Relaxed structures: CuSnBi

In CuSnBi at 3 GPa, every Sn atom was replaced by Mg or Pb. Each began in the structure of CuSnBi, and the atoms and the lattice relaxed at 3 GPa within its symmetry.

CuSnBi (F-43m), at 3 GPa, relaxed in LDA (GPAW):
{"group": "F-43m", "cell": {"a": 6.429}, "sites": [["Bi", "4d", 0.25, 0.25, 0.75], ["Cu", "4a", 0, 0, 0], ["Sn", "4c", 0.25, 0.25, 0.25]]}

CuSnBi (F-43m), at 3 GPa, relaxed in SG4 (VASP):
{"group": "F-43m", "cell": {"a": 6.481}, "sites": [["Bi", "4d", 0.25, 0.25, 0.75], ["Cu", "4a", 0, 0, 0], ["Sn", "4c", 0.25, 0.25, 0.25]]}

CuSnBi (F-43m), at 3 GPa, relaxed in r2SCAN+SOC (our DFT code):
{"group": "F-43m", "cell": {"a": 6.555}, "sites": [["Bi", "4d", 0.25, 0.25, 0.75], ["Cu", "4a", 0, 0, 0], ["Sn", "4c", 0.25, 0.25, 0.25]]}

CuSnBi (F-43m), at 3 GPa, relaxed in HISS (our DFT code):
{"group": "F-43m", "cell": {"a": 6.542}, "sites": [["Bi", "4d", 0.25, 0.25, 0.75], ["Cu", "4a", 0, 0, 0], ["Sn", "4c", 0.25, 0.25, 0.25]]}

CuSnBi (F-43m), at 3 GPa, relaxed in HSE06 (our DFT code):
{"group": "F-43m", "cell": {"a": 6.555}, "sites": [["Bi", "4d", 0.25, 0.25, 0.75], ["Cu", "4a", 0, 0, 0], ["Sn", "4c", 0.25, 0.25, 0.25]]}

CuMgBi (F-43m), at 3 GPa, relaxed in r2SCAN (our DFT code):
{"group": "F-43m", "cell": {"a": 6.27}, "sites": [["Bi", "4d", 0.25, 0.25, 0.75], ["Cu", "4a", 0, 0, 0], ["Mg", "4c", 0.25, 0.25, 0.25]]}

CuMgBi (F-43m), at 3 GPa, relaxed in PBEsol (our DFT code):
{"group": "F-43m", "cell": {"a": 6.247}, "sites": [["Bi", "4d", 0.25, 0.25, 0.75], ["Cu", "4a", 0, 0, 0], ["Mg", "4c", 0.25, 0.25, 0.25]]}

CuMgBi (F-43m), at 3 GPa, relaxed in SG4 (VASP):
{"group": "F-43m", "cell": {"a": 6.244}, "sites": [["Bi", "4d", 0.25, 0.25, 0.75], ["Cu", "4a", 0, 0, 0], ["Mg", "4c", 0.25, 0.25, 0.25]]}

CuMgBi (F-43m), at 3 GPa, relaxed in HISS (our DFT code):
{"group": "F-43m", "cell": {"a": 6.273}, "sites": [["Bi", "4d", 0.25, 0.25, 0.75], ["Cu", "4a", 0, 0, 0], ["Mg", "4c", 0.25, 0.25, 0.25]]}

CuMgBi (F-43m), at 3 GPa, relaxed in HSE06 (our DFT code):
{"group": "F-43m", "cell": {"a": 6.287}, "sites": [["Bi", "4d", 0.25, 0.25, 0.75], ["Cu", "4a", 0, 0, 0], ["Mg", "4c", 0.25, 0.25, 0.25]]}

CuMgBi (F-43m), at 3 GPa, relaxed in LDA (CP2K):
{"group": "F-43m", "cell": {"a": 6.218}, "sites": [["Bi", "4d", 0.25, 0.25, 0.75], ["Cu", "4a", 0, 0, 0], ["Mg", "4c", 0.25, 0.25, 0.25]]}

CuPbBi (F-43m), at 3 GPa, relaxed in r2SCAN (our DFT code):
{"group": "F-43m", "cell": {"a": 6.658}, "sites": [["Bi", "4d", 0.25, 0.25, 0.75], ["Cu", "4a", 0, 0, 0], ["Pb", "4c", 0.25, 0.25, 0.25]]}

CuPbBi (F-43m), at 3 GPa, relaxed in PBEsol (our DFT code):
{"group": "F-43m", "cell": {"a": 6.6}, "sites": [["Bi", "4d", 0.25, 0.25, 0.75], ["Cu", "4a", 0, 0, 0], ["Pb", "4c", 0.25, 0.25, 0.25]]}

CuPbBi (F-43m), at 3 GPa, relaxed in LDA (GPAW):
{"group": "F-43m", "cell": {"a": 6.529}, "sites": [["Bi", "4d", 0.25, 0.25, 0.75], ["Cu", "4a", 0, 0, 0], ["Pb", "4c", 0.25, 0.25, 0.25]]}

CuPbBi (F-43m), at 3 GPa, relaxed in SG4 (VASP):
{"group": "F-43m", "cell": {"a": 6.589}, "sites": [["Bi", "4d", 0.25, 0.25, 0.75], ["Cu", "4a", 0, 0, 0], ["Pb", "4c", 0.25, 0.25, 0.25]]}

CuPbBi (F-43m), at 3 GPa, relaxed in r2SCAN+SOC (our DFT code):
{"group": "F-43m", "cell": {"a": 6.661}, "sites": [["Bi", "4d", 0.25, 0.25, 0.75], ["Cu", "4a", 0, 0, 0], ["Pb", "4c", 0.25, 0.25, 0.25]]}

CuPbBi (F-43m), at 3 GPa, relaxed in HISS (our DFT code):
{"group": "F-43m", "cell": {"a": 6.657}, "sites": [["Bi", "4d", 0.25, 0.25, 0.75], ["Cu", "4a", 0, 0, 0], ["Pb", "4c", 0.25, 0.25, 0.25]]}

CuPbBi (F-43m), at 3 GPa, relaxed in HSE06 (our DFT code):
{"group": "F-43m", "cell": {"a": 6.67}, "sites": [["Bi", "4d", 0.25, 0.25, 0.75], ["Cu", "4a", 0, 0, 0], ["Pb", "4c", 0.25, 0.25, 0.25]]}
